Computed properties of Zr6CoAlGa (P-6)

Zr6CoAlGa was modelled from Zr6CoAl2 (P-62m) by replacing 50% of the Al by Ga in an ordered pattern.

PBEsol: plane-wave DFT (VASP), gave the structure
MACE-MPA-0: machine-learned potential, relaxed for itself

Computing times, on virtual CPUs of a shared server
Method | k-points | One run
PBEsol (VASP) | 5×5×9 | not given
rSCAN (GPAW) | 5×5×9 | 4.9 min on 4 CPUs
MACE-MPA-0 | n/a | under 1 s on 1 CPU
One run is the wall time to compute the 9-atom cell from scratch, at fixed geometry with those k-points, plus any analysis of its bands, orbitals and charges, which differs between methods.

The density of states is a broadened average over interpolated bands, and can be 20% or more from the value at the Fermi level itself. The properties listed below are for a state with no moment on Co.

The crystal is hexagonal (P-6). Its primitive cell in fractional coordinates:
a, b, c = 7.807, 7.807, 3.296 Å; α, β, γ = 90°, 90°, 120°
Ga 0.6667 0.3333 0.5
Al 0.3333 0.6667 0.5
Co 0 0 0
Zr 0.5989 0.004 0
Zr 0.4051 0.4011 0
Zr 0.996 0.5949 0
Zr 0.2495 0.9994 0.5
Zr 0.7498 0.7505 0.5
Zr 0.0006 0.2502 0.5

Method | Formation energy (eV/atom) | Volume per atom (Å³) | Bulk modulus (GPa) | Density of states within 0.4 eV of E_F (states/eV per atom)
PBEsol | −0.402 | 19.33 | n/a | 1.04
MACE-MPA-0 | −0.390 | 19.89 | 108 | n/a

It has no band gap in PBEsol, and the states at the Fermi level are mainly Zr d.

At 0 K, MACE-MPA-0 finds it unstable, with imaginary vibration in a supercell of 36 atoms (down to 32i cm⁻¹).